Relaxed structures: YTe2

In YTe2, a fraction x of the Te atoms was replaced by Se. Every composition used one cell of 12 atoms with 8 of these sites, and the atoms and the lattice relaxed.

YTe2 (P4/nmm), relaxed in optPBE-vdW (VASP):
{"group": "P4/nmm", "origin": 2, "cell": {"a": 4.477, "c": 8.912}, "sites": [["Te", "2a", 0.25, 0.75, 0], ["Te", "2c", 0.25, 0.25, 0.3714], ["Y", "2c", 0.25, 0.25, 0.7289]]}

YTe2 (P4/nmm), relaxed in r2SCAN+SOC (our DFT code):
{"group": "P4/nmm", "origin": 2, "cell": {"a": 4.454, "c": 8.876}, "sites": [["Te", "2a", 0.25, 0.75, 0], ["Te", "2c", 0.25, 0.25, 0.3713], ["Y", "2c", 0.25, 0.25, 0.7288]]}

YTe2 (P4/nmm), relaxed in HSE06 (our DFT code):
{"group": "P4/nmm", "origin": 2, "cell": {"a": 4.424, "c": 8.834}, "sites": [["Te", "2a", 0.25, 0.75, 0], ["Te", "2c", 0.25, 0.25, 0.3714], ["Y", "2c", 0.25, 0.25, 0.7291]]}

YTe2 (P4/nmm), relaxed in LDA (CP2K):
{"group": "P4/nmm", "origin": 2, "cell": {"a": 4.368, "c": 8.687}, "sites": [["Te", "2a", 0.25, 0.75, 0], ["Te", "2c", 0.25, 0.25, 0.3717], ["Y", "2c", 0.25, 0.25, 0.7297]]}

Y4Te5Se3 (Fmm2), unstable to distortion according to a learned potential, relaxed in PBEsol (our DFT code):
{"group": "Fmm2", "cell": {"a": 8.448, "b": 8.464, "c": 17.261}, "sites": [["Se", "4a", 0, 0, 0.067], ["Se", "8c", 0, 0.2487, 0.2494], ["Te", "4a", 0, 0, 0.5625], ["Te", "8b", 0.25, 0.25, 0.4364], ["Te", "8d", 0.2478, 0, 0.7496], ["Y", "4a", 0, 0, 0.3799], ["Y", "4a", 0, 0, 0.8874], ["Y", "8b", 0.25, 0.25, 0.1162]]}

Y4Te5Se3 (Fmm2), unstable to distortion according to a learned potential, relaxed in optPBE-vdW (VASP):
{"group": "Fmm2", "cell": {"a": 8.633, "b": 8.653, "c": 17.573}, "sites": [["Se", "4a", 0, 0, 0.0667], ["Se", "8c", 0, 0.2485, 0.2492], ["Te", "4a", 0, 0, 0.5628], ["Te", "8b", 0.25, 0.25, 0.4363], ["Te", "8d", 0.2477, 0, 0.7496], ["Y", "4a", 0, 0, 0.3802], ["Y", "4a", 0, 0, 0.8883], ["Y", "8b", 0.25, 0.25, 0.1159]]}

Y4Te5Se3 (Fmm2), unstable to distortion according to a learned potential, relaxed in HSE06 (our DFT code):
{"group": "Fmm2", "cell": {"a": 8.52, "b": 8.552, "c": 17.435}, "sites": [["Se", "4a", 0, 0, 0.0669], ["Se", "8c", 0, 0.2486, 0.2492], ["Te", "4a", 0, 0, 0.5626], ["Te", "8b", 0.25, 0.25, 0.4363], ["Te", "8d", 0.2477, 0, 0.7497], ["Y", "4a", 0, 0, 0.38], ["Y", "4a", 0, 0, 0.8881], ["Y", "8b", 0.25, 0.25, 0.1159]]}

Y4Te3Se5 (Fmm2), unstable to distortion according to a learned potential, relaxed in PBEsol (our DFT code):
{"group": "Fmm2", "cell": {"a": 8.331, "b": 8.334, "c": 16.849}, "sites": [["Se", "4a", 0, 0, 0.9331], ["Se", "8b", 0.25, 0.25, 0.0655], ["Se", "8d", 0.2481, 0, 0.7499], ["Te", "4a", 0, 0, 0.4376], ["Te", "8c", 0, 0.247, 0.2496], ["Y", "4a", 0, 0, 0.1056], ["Y", "4a", 0, 0, 0.6162], ["Y", "8b", 0.25, 0.25, 0.3887]]}

Y4Te3Se5 (Fmm2), unstable to distortion according to a learned potential, relaxed in optPBE-vdW (VASP):
{"group": "Fmm2", "cell": {"a": 8.507, "b": 8.511, "c": 17.159}, "sites": [["Se", "4a", 0, 0, 0.9336], ["Se", "8b", 0.25, 0.25, 0.0651], ["Se", "8d", 0.2481, 0, 0.7499], ["Te", "4a", 0, 0, 0.4377], ["Te", "8c", 0, 0.247, 0.2496], ["Y", "4a", 0, 0, 0.1049], ["Y", "4a", 0, 0, 0.6161], ["Y", "8b", 0.25, 0.25, 0.3892]]}

Y4Te3Se5 (Fmm2), unstable to distortion according to a learned potential, relaxed in r2SCAN+SOC (our DFT code):
{"group": "Fmm2", "cell": {"a": 8.451, "b": 8.455, "c": 17.073}, "sites": [["Se", "4a", 0, 0, 0.9336], ["Se", "8b", 0.25, 0.25, 0.0652], ["Se", "8d", 0.2481, 0, 0.7498], ["Te", "4a", 0, 0, 0.4377], ["Te", "8c", 0, 0.2469, 0.2496], ["Y", "4a", 0, 0, 0.1047], ["Y", "4a", 0, 0, 0.6162], ["Y", "8b", 0.25, 0.25, 0.3892]]}

Y4Te3Se5 (Fmm2), unstable to distortion according to a learned potential, relaxed in HSE06 (our DFT code):
{"group": "Fmm2", "cell": {"a": 8.407, "b": 8.412, "c": 17.005}, "sites": [["Se", "4a", 0, 0, 0.5666], ["Se", "8b", 0.25, 0.25, 0.4348], ["Se", "8c", 0, 0.2482, 0.75], ["Te", "4a", 0, 0, 0.0622], ["Te", "8d", 0.247, 0, 0.2503], ["Y", "4a", 0, 0, 0.3949], ["Y", "4a", 0, 0, 0.8837], ["Y", "8b", 0.25, 0.25, 0.1112]]}

Y4Te3Se5 (Fmm2), unstable to distortion according to a learned potential, relaxed in LDA (CP2K):
{"group": "Fmm2", "cell": {"a": 8.278, "b": 8.288, "c": 16.729}, "sites": [["Se", "4a", 0, 0, 0.9333], ["Se", "8b", 0.25, 0.25, 0.0652], ["Se", "8d", 0.2482, 0, 0.7498], ["Te", "4a", 0, 0, 0.438], ["Te", "8c", 0, 0.2472, 0.2496], ["Y", "4a", 0, 0, 0.1054], ["Y", "4a", 0, 0, 0.6162], ["Y", "8b", 0.25, 0.25, 0.3889]]}

Y2TeSe3 (P-4m2), relaxed in r2SCAN (our DFT code):
{"group": "P-4m2", "cell": {"a": 4.187, "c": 8.416}, "sites": [["Se", "1a", 0, 0, 0], ["Se", "2g", 0, 0.5, 0.6302], ["Te", "1b", 0.5, 0.5, 0], ["Y", "2g", 0, 0.5, 0.2839]]}

Y2TeSe3 (P-4m2), relaxed in optPBE-vdW (VASP):
{"group": "P-4m2", "cell": {"a": 4.217, "c": 8.462}, "sites": [["Se", "1a", 0, 0, 0], ["Se", "2g", 0, 0.5, 0.6303], ["Te", "1b", 0.5, 0.5, 0], ["Y", "2g", 0, 0.5, 0.284]]}

Y2TeSe3 (P-4m2), relaxed in HSE06 (our DFT code):
{"group": "P-4m2", "cell": {"a": 4.168, "c": 8.383}, "sites": [["Se", "1a", 0, 0, 0], ["Se", "2g", 0, 0.5, 0.6305], ["Te", "1b", 0.5, 0.5, 0], ["Y", "2g", 0, 0.5, 0.2835]]}

YSe2 (P4/nmm), relaxed in r2SCAN (our DFT code):
{"group": "P4/nmm", "origin": 2, "cell": {"a": 4.07, "c": 8.304}, "sites": [["Se", "2a", 0.25, 0.75, 0], ["Se", "2c", 0.25, 0.25, 0.3695], ["Y", "2c", 0.25, 0.25, 0.7265]]}

YSe2 (P4/nmm), relaxed in optPBE-vdW (VASP):
{"group": "P4/nmm", "origin": 2, "cell": {"a": 4.101, "c": 8.35}, "sites": [["Se", "2a", 0.25, 0.75, 0], ["Se", "2c", 0.25, 0.25, 0.3697], ["Y", "2c", 0.25, 0.25, 0.7263]]}

YSe2 (P4/nmm), relaxed in HSE06 (our DFT code):
{"group": "P4/nmm", "origin": 2, "cell": {"a": 4.049, "c": 8.283}, "sites": [["Se", "2a", 0.25, 0.75, 0], ["Se", "2c", 0.25, 0.25, 0.3695], ["Y", "2c", 0.25, 0.25, 0.7267]]}
